Relaxed structures: TiSi2O6

Hydrostatic pressure was applied to TiSi2O6. The atoms and the lattice relaxed at each pressure.

TiSi2O6 (C222), at 4 GPa, relaxed in PBEsol (VASP):
{"group": "C222", "cell": {"a": 5.096, "b": 9.278, "c": 5.784}, "sites": [["O", "4g", 0, 0.2163, 0], ["O", "8l", 0.2046, 0.3901, 0.6786], ["Si", "4k", 0.25, 0.25, 0.8399], ["Ti", "2c", 0, 0.5, 0.5]]}

TiSi2O6 (C222), at 6 GPa, relaxed in PBEsol (VASP):
{"group": "C222", "cell": {"a": 5.067, "b": 9.191, "c": 5.77}, "sites": [["O", "4g", 0, 0.2162, 0], ["O", "8l", 0.2085, 0.3913, 0.6782], ["Si", "4k", 0.25, 0.25, 0.8395], ["Ti", "2c", 0, 0.5, 0.5]]}
